Relaxed structures: Mg3N2

In Mg3N2, every N atom was replaced by P or As. Each began in the structure of Mg3N2, and the atoms and the lattice relaxed within its symmetry.

Mg3N2 (C2/m), relaxed in HSE06 (VASP):
{"group": "C2/m", "cell": {"a": 13.222, "b": 3.276, "c": 8.062, "beta": 100.72}, "sites": [["Mg", "2a", 0, 0, 0], ["Mg", "4i", 0.0349, 0, 0.6646], ["Mg", "4i", 0.1231, 0.5, 0.281], ["Mg", "4i", 0.1723, 0.5, 0.9695], ["Mg", "4i", 0.2096, 0.5, 0.6217], ["N", "4i", 0.0322, 0.5, 0.8183], ["N", "4i", 0.1356, 0, 0.4873], ["N", "4i", 0.1901, 0, 0.1378]]}

Mg3N2 (C2/m), relaxed in PBEsol (VASP):
{"group": "C2/m", "cell": {"a": 13.302, "b": 3.28, "c": 8.085, "beta": 100.65}, "sites": [["Mg", "2a", 0, 0, 0], ["Mg", "4i", 0.0358, 0, 0.6649], ["Mg", "4i", 0.1228, 0.5, 0.2809], ["Mg", "4i", 0.1722, 0.5, 0.9686], ["Mg", "4i", 0.21, 0.5, 0.6218], ["N", "4i", 0.032, 0.5, 0.819], ["N", "4i", 0.1355, 0, 0.4864], ["N", "4i", 0.1898, 0, 0.1377]]}

Mg3N2 (C2/m), relaxed in SOGGA11 (VASP):
{"group": "C2/m", "cell": {"a": 13.357, "b": 3.286, "c": 8.105, "beta": 100.44}, "sites": [["Mg", "2a", 0, 0, 0], ["Mg", "4i", 0.0366, 0, 0.6648], ["Mg", "4i", 0.1223, 0.5, 0.2813], ["Mg", "4i", 0.1722, 0.5, 0.9686], ["Mg", "4i", 0.2102, 0.5, 0.6224], ["N", "4i", 0.0322, 0.5, 0.819], ["N", "4i", 0.1365, 0, 0.486], ["N", "4i", 0.1894, 0, 0.1376]]}

Mg3P2 (C2/m), relaxed in PBEsol (VASP):
{"group": "C2/m", "cell": {"a": 15.633, "b": 3.989, "c": 9.656, "beta": 100.32}, "sites": [["Mg", "2a", 0, 0, 0], ["Mg", "4i", 0.0297, 0, 0.6612], ["Mg", "4i", 0.1273, 0.5, 0.2847], ["Mg", "4i", 0.176, 0.5, 0.9748], ["Mg", "4i", 0.2048, 0.5, 0.6222], ["P", "4i", 0.0329, 0.5, 0.821], ["P", "4i", 0.1336, 0, 0.4828], ["P", "4i", 0.1891, 0, 0.1432]]}

Mg3P2 (C2/m), relaxed in r2SCAN (VASP):
{"group": "C2/m", "cell": {"a": 15.706, "b": 3.989, "c": 9.679, "beta": 100.61}, "sites": [["Mg", "2a", 0, 0, 0], ["Mg", "4i", 0.0299, 0, 0.6618], ["Mg", "4i", 0.1262, 0.5, 0.2828], ["Mg", "4i", 0.1759, 0.5, 0.9751], ["Mg", "4i", 0.2069, 0.5, 0.6195], ["P", "4i", 0.033, 0.5, 0.8208], ["P", "4i", 0.1333, 0, 0.4843], ["P", "4i", 0.1904, 0, 0.1431]]}

Mg3P2 (C2/m), relaxed in SOGGA11 (VASP):
{"group": "C2/m", "cell": {"a": 15.857, "b": 4.038, "c": 9.786, "beta": 100.08}, "sites": [["Mg", "2a", 0, 0, 0], ["Mg", "4i", 0.0301, 0, 0.6603], ["Mg", "4i", 0.1273, 0.5, 0.2858], ["Mg", "4i", 0.1754, 0.5, 0.9729], ["Mg", "4i", 0.2017, 0.5, 0.6264], ["P", "4i", 0.0327, 0.5, 0.8203], ["P", "4i", 0.1343, 0, 0.4822], ["P", "4i", 0.1881, 0, 0.1424]]}

Mg3As2 (C2/m), relaxed in HSE06 (VASP):
{"group": "C2/m", "cell": {"a": 16.198, "b": 4.112, "c": 9.964, "beta": 100.71}, "sites": [["As", "4i", 0.0331, 0.5, 0.822], ["As", "4i", 0.1329, 0, 0.4835], ["As", "4i", 0.1904, 0, 0.1446], ["Mg", "2a", 0, 0, 0], ["Mg", "4i", 0.0297, 0, 0.6615], ["Mg", "4i", 0.1265, 0.5, 0.2831], ["Mg", "4i", 0.1766, 0.5, 0.9758], ["Mg", "4i", 0.2057, 0.5, 0.6196]]}

Mg3As2 (C2/m), relaxed in PBEsol (VASP):
{"group": "C2/m", "cell": {"a": 16.083, "b": 4.123, "c": 9.948, "beta": 100.37}, "sites": [["As", "4i", 0.0333, 0.5, 0.821], ["As", "4i", 0.134, 0, 0.4828], ["As", "4i", 0.1883, 0, 0.1439], ["Mg", "2a", 0, 0, 0], ["Mg", "4i", 0.029, 0, 0.6603], ["Mg", "4i", 0.128, 0.5, 0.2866], ["Mg", "4i", 0.1769, 0.5, 0.9758], ["Mg", "4i", 0.2022, 0.5, 0.6249]]}

Mg3As2 (C2/m), relaxed in r2SCAN (VASP):
{"group": "C2/m", "cell": {"a": 16.194, "b": 4.111, "c": 9.971, "beta": 100.77}, "sites": [["As", "4i", 0.0332, 0.5, 0.8216], ["As", "4i", 0.133, 0, 0.484], ["As", "4i", 0.1903, 0, 0.144], ["Mg", "2a", 0, 0, 0], ["Mg", "4i", 0.0299, 0, 0.6617], ["Mg", "4i", 0.1261, 0.5, 0.2828], ["Mg", "4i", 0.1766, 0.5, 0.9756], ["Mg", "4i", 0.2071, 0.5, 0.6187]]}

Mg3As2 (C2/m), relaxed in SOGGA11 (VASP):
{"group": "C2/m", "cell": {"a": 16.241, "b": 4.165, "c": 10.057, "beta": 100.05}, "sites": [["As", "4i", 0.0328, 0.5, 0.8201], ["As", "4i", 0.135, 0, 0.4827], ["As", "4i", 0.1872, 0, 0.1429], ["Mg", "2a", 0, 0, 0], ["Mg", "4i", 0.029, 0, 0.6595], ["Mg", "4i", 0.1287, 0.5, 0.2883], ["Mg", "4i", 0.176, 0.5, 0.9741], ["Mg", "4i", 0.1991, 0.5, 0.6297]]}
